Relaxed structures: NaBeP

In NaBeP, every Be atom was replaced by Ca or Cd. Each began in the structure of NaBeP, and the atoms and the lattice relaxed within its symmetry.

NaBeP (P4/nmm), relaxed in LDA (GPAW):
{"group": "P4/nmm", "origin": 2, "cell": {"a": 3.706, "c": 6.558}, "sites": [["Be", "2a", 0.25, 0.75, 0], ["Na", "2c", 0.25, 0.25, 0.6462], ["P", "2c", 0.25, 0.25, 0.1901]]}

NaBeP (P4/nmm), relaxed in LAK (VASP):
{"group": "P4/nmm", "origin": 2, "cell": {"a": 3.738, "c": 6.613}, "sites": [["Be", "2a", 0.25, 0.75, 0], ["Na", "2c", 0.25, 0.25, 0.6406], ["P", "2c", 0.25, 0.25, 0.1909]]}

NaCaP (P4/nmm), unstable to distortion according to a learned potential, relaxed in PBEsol (Quantum ESPRESSO):
{"group": "P4/nmm", "origin": 2, "cell": {"a": 4.932, "c": 6.837}, "sites": [["Ca", "2a", 0.25, 0.75, 0], ["Na", "2c", 0.25, 0.25, 0.6046], ["P", "2c", 0.25, 0.25, 0.2003]]}

NaCaP (P4/nmm), unstable to distortion according to a learned potential, relaxed in r2SCAN (VASP):
{"group": "P4/nmm", "origin": 2, "cell": {"a": 4.959, "c": 6.898}, "sites": [["Ca", "2a", 0.25, 0.75, 0], ["Na", "2c", 0.25, 0.25, 0.6044], ["P", "2c", 0.25, 0.25, 0.2028]]}

NaCaP (P4/nmm), unstable to distortion according to a learned potential, relaxed in LDA (GPAW):
{"group": "P4/nmm", "origin": 2, "cell": {"a": 4.861, "c": 6.762}, "sites": [["Ca", "2a", 0.25, 0.75, 0], ["Na", "2c", 0.25, 0.25, 0.6064], ["P", "2c", 0.25, 0.25, 0.2038]]}

NaCdP (P4/nmm), relaxed in PBEsol (Quantum ESPRESSO):
{"group": "P4/nmm", "origin": 2, "cell": {"a": 4.292, "c": 7.064}, "sites": [["Cd", "2a", 0.25, 0.75, 0], ["Na", "2c", 0.25, 0.25, 0.6403], ["P", "2c", 0.25, 0.25, 0.2299]]}

NaCdP (P4/nmm), relaxed in r2SCAN (VASP):
{"group": "P4/nmm", "origin": 2, "cell": {"a": 4.321, "c": 7.08}, "sites": [["Cd", "2a", 0.25, 0.75, 0], ["Na", "2c", 0.25, 0.25, 0.6382], ["P", "2c", 0.25, 0.25, 0.2304]]}

NaCdP (P4/nmm), relaxed in LDA (GPAW):
{"group": "P4/nmm", "origin": 2, "cell": {"a": 4.224, "c": 6.951}, "sites": [["Cd", "2a", 0.25, 0.75, 0], ["Na", "2c", 0.25, 0.25, 0.6413], ["P", "2c", 0.25, 0.25, 0.232]]}
